Relaxed structures: V2AlC

In V2AlC, one C atom in 8 was replaced by B, N or P. All runs used one cell of 32 atoms, in which the atoms and the lattice relaxed.

V2AlC (P63/mmc), relaxed in r2SCAN+D3(BJ)-ATM:
{"group": "P6_3/mmc", "cell": {"a": 2.875, "c": 13.077}, "sites": [["Al", "2c", "1/3", "2/3", 0.25], ["C", "2a", 0, 0, 0], ["V", "4f", "1/3", "2/3", 0.5861]]}

B substituting for C in V2AlC (P63/mmc), 1 in 8, relaxed in r2SCAN:
{"group": "P-3m1", "cell": {"a": 5.782, "c": 13.139}, "sites": [["Al", "2d", "1/3", "2/3", 0.7485], ["Al", "6i", 0.1669, 0.3339, 0.2504], ["B", "1a", 0, 0, 0], ["C", "1b", 0, 0, 0.5], ["C", "3e", 0, 0.5, 0], ["C", "3f", 0, 0.5, 0.5], ["V", "2d", "1/3", "2/3", 0.0857], ["V", "2d", "1/3", "2/3", 0.4149], ["V", "6i", 0.1665, 0.3331, 0.5854], ["V", "6i", 0.1693, 0.3386, 0.9129]]}

B substituting for C in V2AlC (P63/mmc), 1 in 8, relaxed in PBEsol:
{"group": "P-3m1", "cell": {"a": 5.77, "c": 13.049}, "sites": [["Al", "2d", "1/3", "2/3", 0.7484], ["Al", "6i", 0.1669, 0.3338, 0.2504], ["B", "1a", 0, 0, 0], ["C", "1b", 0, 0, 0.5], ["C", "3e", 0, 0.5, 0], ["C", "3f", 0, 0.5, 0.5], ["V", "2d", "1/3", "2/3", 0.0851], ["V", "2d", "1/3", "2/3", 0.4156], ["V", "6i", 0.1665, 0.3331, 0.5847], ["V", "6i", 0.1696, 0.3392, 0.9133]]}

B substituting for C in V2AlC (P63/mmc), 1 in 8, relaxed in r2SCAN+D3(BJ)-ATM:
{"group": "P-3m1", "cell": {"a": 5.763, "c": 13.097}, "sites": [["Al", "2d", "1/3", "2/3", 0.7485], ["Al", "6i", 0.1669, 0.3339, 0.2504], ["B", "1a", 0, 0, 0], ["C", "1b", 0, 0, 0.5], ["C", "3e", 0, 0.5, 0], ["C", "3f", 0, 0.5, 0.5], ["V", "2d", "1/3", "2/3", 0.086], ["V", "2d", "1/3", "2/3", 0.4145], ["V", "6i", 0.1665, 0.3331, 0.5858], ["V", "6i", 0.1693, 0.3385, 0.9126]]}

N substituting for C in V2AlC (P63/mmc), 1 in 8, relaxed in r2SCAN:
{"group": "P-3m1", "cell": {"a": 5.764, "c": 13.1}, "sites": [["Al", "2d", "1/3", "2/3", 0.7509], ["Al", "6i", 0.1665, 0.333, 0.2497], ["C", "1b", 0, 0, 0.5], ["C", "3e", 0, 0.5, 0], ["C", "3f", 0, 0.5, 0.5], ["N", "1a", 0, 0, 0], ["V", "2d", "1/3", "2/3", 0.0856], ["V", "2d", "1/3", "2/3", 0.4139], ["V", "6i", 0.1659, 0.3319, 0.9147], ["V", "6i", 0.1667, 0.3335, 0.5859]]}

N substituting for C in V2AlC (P63/mmc), 1 in 8, relaxed in PBEsol:
{"group": "P-3m1", "cell": {"a": 5.752, "c": 13.009}, "sites": [["Al", "2d", "1/3", "2/3", 0.7509], ["Al", "6i", 0.1665, 0.3331, 0.2498], ["C", "1b", 0, 0, 0.5], ["C", "3e", 0, 0.5, 0], ["C", "3f", 0, 0.5, 0.5], ["N", "1a", 0, 0, 0], ["V", "2d", "1/3", "2/3", 0.0851], ["V", "2d", "1/3", "2/3", 0.4146], ["V", "6i", 0.1658, 0.3315, 0.9154], ["V", "6i", 0.1668, 0.3335, 0.5852]]}

N substituting for C in V2AlC (P63/mmc), 1 in 8, relaxed in r2SCAN+D3(BJ)-ATM:
{"group": "P-3m1", "cell": {"a": 5.744, "c": 13.063}, "sites": [["Al", "2d", "1/3", "2/3", 0.7508], ["Al", "6i", 0.1665, 0.333, 0.2497], ["C", "1b", 0, 0, 0.5], ["C", "3e", 0, 0.5, 0], ["C", "3f", 0, 0.5, 0.5], ["N", "1a", 0, 0, 0], ["V", "2d", "1/3", "2/3", 0.086], ["V", "2d", "1/3", "2/3", 0.4136], ["V", "6i", 0.166, 0.3319, 0.9144], ["V", "6i", 0.1667, 0.3335, 0.5862]]}

P substituting for C in V2AlC (P63/mmc), 1 in 8, relaxed in r2SCAN:
{"group": "P-3m1", "cell": {"a": 5.856, "c": 13.139}, "sites": [["Al", "2d", "1/3", "2/3", 0.7442], ["Al", "6i", 0.1682, 0.3364, 0.2516], ["C", "1b", 0, 0, 0.5], ["C", "3e", 0, 0.5, 0], ["C", "3f", 0, 0.5, 0.5], ["P", "1a", 0, 0, 0], ["V", "2d", "1/3", "2/3", 0.085], ["V", "2d", "1/3", "2/3", 0.4162], ["V", "6i", 0.1663, 0.3326, 0.584], ["V", "6i", 0.1781, 0.3562, 0.9082]]}

P substituting for C in V2AlC (P63/mmc), 1 in 8, relaxed in PBEsol:
{"group": "P-3m1", "cell": {"a": 5.839, "c": 13.055}, "sites": [["Al", "2d", "1/3", "2/3", 0.744], ["Al", "6i", 0.1681, 0.3363, 0.2516], ["C", "1b", 0, 0, 0.5], ["C", "3e", 0, 0.5, 0], ["C", "3f", 0, 0.5, 0.5], ["P", "1a", 0, 0, 0], ["V", "2d", "1/3", "2/3", 0.0844], ["V", "2d", "1/3", "2/3", 0.4166], ["V", "6i", 0.1663, 0.3326, 0.5836], ["V", "6i", 0.1785, 0.3571, 0.9086]]}

P substituting for C in V2AlC (P63/mmc), 1 in 8, relaxed in r2SCAN+D3(BJ)-ATM:
{"group": "P-3m1", "cell": {"a": 5.835, "c": 13.1}, "sites": [["Al", "2d", "1/3", "2/3", 0.7443], ["Al", "6i", 0.1682, 0.3365, 0.2516], ["C", "1b", 0, 0, 0.5], ["C", "3e", 0, 0.5, 0], ["C", "3f", 0, 0.5, 0.5], ["P", "1a", 0, 0, 0], ["V", "2d", "1/3", "2/3", 0.0854], ["V", "2d", "1/3", "2/3", 0.4159], ["V", "6i", 0.1663, 0.3326, 0.5844], ["V", "6i", 0.178, 0.3559, 0.9078]]}
